Relaxed structures: CoNi2Si6

In CoNi2Si6, every Ni atom was replaced by Pd, Ir or Pt. Each began in the structure of CoNi2Si6, and the atoms and the lattice relaxed within its symmetry.

CoPd2Si6 (I4/mmm), relaxed in PBEsol (VASP):
{"group": "I4/mmm", "cell": {"a": 3.812, "c": 18.008}, "sites": [["Co", "2b", 0, 0, 0.5], ["Pd", "4e", 0, 0, 0.1608], ["Si", "4d", 0, 0.5, 0.25], ["Si", "8g", 0, 0.5, 0.0726]]}

CoIr2Si6 (I4/mmm), relaxed in PBEsol (VASP):
{"group": "I4/mmm", "cell": {"a": 3.862, "c": 17.277}, "sites": [["Co", "2b", 0, 0, 0.5], ["Ir", "4e", 0, 0, 0.1622], ["Si", "4d", 0, 0.5, 0.25], ["Si", "8g", 0, 0.5, 0.0746]]}

CoPt2Si6 (I4/mmm), relaxed in PBEsol (VASP):
{"group": "I4/mmm", "cell": {"a": 3.883, "c": 17.511}, "sites": [["Co", "2b", 0, 0, 0.5], ["Pt", "4e", 0, 0, 0.1621], ["Si", "4d", 0, 0.5, 0.25], ["Si", "8g", 0, 0.5, 0.0734]]}

CoPd2Si6 (I4/mmm), held on the lattice of CoNi2Si6, relaxed in PBEsol (VASP):
{"group": "I4/mmm", "cell": {"a": 3.785, "c": 15.987}, "sites": [["Co", "2b", 0, 0, 0.5], ["Pd", "4e", 0, 0, 0.163], ["Si", "4d", 0, 0.5, 0.25], ["Si", "8g", 0, 0.5, 0.0752]]}
